Relaxed structures: InAl4N5

In InAl4N5, every N atom was replaced by P or Sb. Each began in the structure of InAl4N5, and the atoms and the lattice relaxed within its symmetry.

InAl4N5 (R3m), relaxed in r2SCAN (our DFT code):
{"group": "R3m", "cell": {"a": 3.17, "c": 39.277}, "sites": [["Al", "3a", 0, 0, 0.1988], ["Al", "3a", 0, 0, 0.4045], ["Al", "3a", 0, 0, 0.5958], ["Al", "3a", 0, 0, 0.8017], ["In", "3a", 0, 0, 0.0008], ["N", "3a", 0, 0, 0.0562], ["N", "3a", 0, 0, 0.2468], ["N", "3a", 0, 0, 0.4526], ["N", "3a", 0, 0, 0.643], ["N", "3a", 0, 0, 0.8497]]}

InAl4N5 (R3m), relaxed in MS0 (VASP):
{"group": "R3m", "cell": {"a": 3.168, "c": 39.314}, "sites": [["Al", "3a", 0, 0, 0.1987], ["Al", "3a", 0, 0, 0.4047], ["Al", "3a", 0, 0, 0.5956], ["Al", "3a", 0, 0, 0.8017], ["In", "3a", 0, 0, 0.0009], ["N", "3a", 0, 0, 0.0566], ["N", "3a", 0, 0, 0.2467], ["N", "3a", 0, 0, 0.4527], ["N", "3a", 0, 0, 0.6427], ["N", "3a", 0, 0, 0.8497]]}

InAl4N5 (R3m), relaxed in LDA (CP2K):
{"group": "R3m", "cell": {"a": 3.146, "c": 38.969}, "sites": [["Al", "3a", 0, 0, 0.1983], ["Al", "3a", 0, 0, 0.4044], ["Al", "3a", 0, 0, 0.5954], ["Al", "3a", 0, 0, 0.8013], ["In", "3a", 0, 0, 0.999], ["N", "3a", 0, 0, 0.1503], ["N", "3a", 0, 0, 0.3571], ["N", "3a", 0, 0, 0.5473], ["N", "3a", 0, 0, 0.7532], ["N", "3a", 0, 0, 0.9437]]}

InAl4P5 (R3m), relaxed in MS0 (VASP):
{"group": "R3m", "cell": {"a": 3.932, "c": 48.311}, "sites": [["Al", "3a", 0, 0, 0.1992], ["Al", "3a", 0, 0, 0.4025], ["Al", "3a", 0, 0, 0.5976], ["Al", "3a", 0, 0, 0.8008], ["In", "3a", 0, 0, 0.9994], ["P", "3a", 0, 0, 0.1501], ["P", "3a", 0, 0, 0.3537], ["P", "3a", 0, 0, 0.5485], ["P", "3a", 0, 0, 0.7517], ["P", "3a", 0, 0, 0.9466]]}

InAl4P5 (R3m), relaxed in LDA (CP2K):
{"group": "R3m", "cell": {"a": 3.895, "c": 47.774}, "sites": [["Al", "3a", 0, 0, 0.1992], ["Al", "3a", 0, 0, 0.4023], ["Al", "3a", 0, 0, 0.5976], ["Al", "3a", 0, 0, 0.8008], ["In", "3a", 0, 0, 0.0005], ["P", "3a", 0, 0, 0.0533], ["P", "3a", 0, 0, 0.2485], ["P", "3a", 0, 0, 0.4515], ["P", "3a", 0, 0, 0.6464], ["P", "3a", 0, 0, 0.85]]}

InAl4Sb5 (R3m), relaxed in r2SCAN (our DFT code):
{"group": "R3m", "cell": {"a": 4.42, "c": 54.177}, "sites": [["Al", "3a", 0, 0, 0.1994], ["Al", "3a", 0, 0, 0.4019], ["Al", "3a", 0, 0, 0.5982], ["Al", "3a", 0, 0, 0.8006], ["In", "3a", 0, 0, 0.9996], ["Sb", "3a", 0, 0, 0.15], ["Sb", "3a", 0, 0, 0.3528], ["Sb", "3a", 0, 0, 0.5488], ["Sb", "3a", 0, 0, 0.7512], ["Sb", "3a", 0, 0, 0.9474]]}

InAl4Sb5 (R3m), relaxed in MS0 (VASP):
{"group": "R3m", "cell": {"a": 4.427, "c": 54.259}, "sites": [["Al", "3a", 0, 0, 0.1995], ["Al", "3a", 0, 0, 0.4017], ["Al", "3a", 0, 0, 0.5985], ["Al", "3a", 0, 0, 0.8006], ["In", "3a", 0, 0, 0.9996], ["Sb", "3a", 0, 0, 0.15], ["Sb", "3a", 0, 0, 0.3524], ["Sb", "3a", 0, 0, 0.549], ["Sb", "3a", 0, 0, 0.751], ["Sb", "3a", 0, 0, 0.9477]]}

InAl4Sb5 (R3m), relaxed in LDA (CP2K):
{"group": "R3m", "cell": {"a": 4.364, "c": 53.464}, "sites": [["Al", "3a", 0, 0, 0.1994], ["Al", "3a", 0, 0, 0.4019], ["Al", "3a", 0, 0, 0.5983], ["Al", "3a", 0, 0, 0.8006], ["In", "3a", 0, 0, 0.9996], ["Sb", "3a", 0, 0, 0.15], ["Sb", "3a", 0, 0, 0.3527], ["Sb", "3a", 0, 0, 0.5488], ["Sb", "3a", 0, 0, 0.7512], ["Sb", "3a", 0, 0, 0.9474]]}
